Relaxed structures: V3Mo

In V3Mo, every Mo atom was replaced by Cr or Re. Each began in the structure of V3Mo, and the atoms and the lattice relaxed within its symmetry.

V3Mo (Fm-3m), relaxed in LDA (Quantum ESPRESSO):
{"group": "Fm-3m", "cell": {"a": 5.941}, "sites": [["Mo", "4b", 0, 0, 0.5], ["V", "4a", 0, 0, 0], ["V", "8c", 0.25, 0.25, 0.25]]}

V3Mo (Fm-3m), relaxed in r2SCAN-L (VASP):
{"group": "Fm-3m", "cell": {"a": 6.064}, "sites": [["Mo", "4b", 0, 0, 0.5], ["V", "4a", 0, 0, 0], ["V", "8c", 0.25, 0.25, 0.25]]}

V3Cr (Fm-3m), relaxed in r2SCAN (VASP):
{"group": "Fm-3m", "cell": {"a": 5.877}, "sites": [["Cr", "4b", 0, 0, 0.5], ["V", "4a", 0, 0, 0], ["V", "8c", 0.25, 0.25, 0.25]]}

V3Cr (Fm-3m), relaxed in LDA (Quantum ESPRESSO):
{"group": "Fm-3m", "cell": {"a": 5.773}, "sites": [["Cr", "4b", 0, 0, 0.5], ["V", "4a", 0, 0, 0], ["V", "8c", 0.25, 0.25, 0.25]]}

V3Cr (Fm-3m), relaxed in r2SCAN-L (VASP):
{"group": "Fm-3m", "cell": {"a": 5.889}, "sites": [["Cr", "4b", 0, 0, 0.5], ["V", "4a", 0, 0, 0], ["V", "8c", 0.25, 0.25, 0.25]]}

V3Re (Fm-3m), relaxed in r2SCAN (VASP):
{"group": "Fm-3m", "cell": {"a": 5.997}, "sites": [["Re", "4b", 0, 0, 0.5], ["V", "4a", 0, 0, 0], ["V", "8c", 0.25, 0.25, 0.25]]}

V3Re (Fm-3m), relaxed in PBEsol (VASP):
{"group": "Fm-3m", "cell": {"a": 5.957}, "sites": [["Re", "4b", 0, 0, 0.5], ["V", "4a", 0, 0, 0], ["V", "8c", 0.25, 0.25, 0.25]]}

V3Re (Fm-3m), relaxed in r2SCAN-L (VASP):
{"group": "Fm-3m", "cell": {"a": 6.009}, "sites": [["Re", "4b", 0, 0, 0.5], ["V", "4a", 0, 0, 0], ["V", "8c", 0.25, 0.25, 0.25]]}

V3Cr (Fm-3m), held on the lattice of V3Mo, spin-polarized, relaxed in r2SCAN (VASP) (doubtful):
{"group": "Fm-3m", "cell": {"a": 6.05}, "sites": [["Cr", "4b", 0, 0, 0.5], ["V", "4a", 0, 0, 0], ["V", "8c", 0.25, 0.25, 0.25]]}

V3Cr (Fm-3m), held on the lattice of V3Mo, spin-polarized, relaxed in PBEsol (VASP):
{"group": "Fm-3m", "cell": {"a": 5.999}, "sites": [["Cr", "4b", 0, 0, 0.5], ["V", "4a", 0, 0, 0], ["V", "8c", 0.25, 0.25, 0.25]]}

V3Cr (Fm-3m), held on the lattice of V3Mo, spin-polarized, relaxed in r2SCAN-L (VASP):
{"group": "Fm-3m", "cell": {"a": 6.064}, "sites": [["Cr", "4b", 0, 0, 0.5], ["V", "4a", 0, 0, 0], ["V", "8c", 0.25, 0.25, 0.25]]}
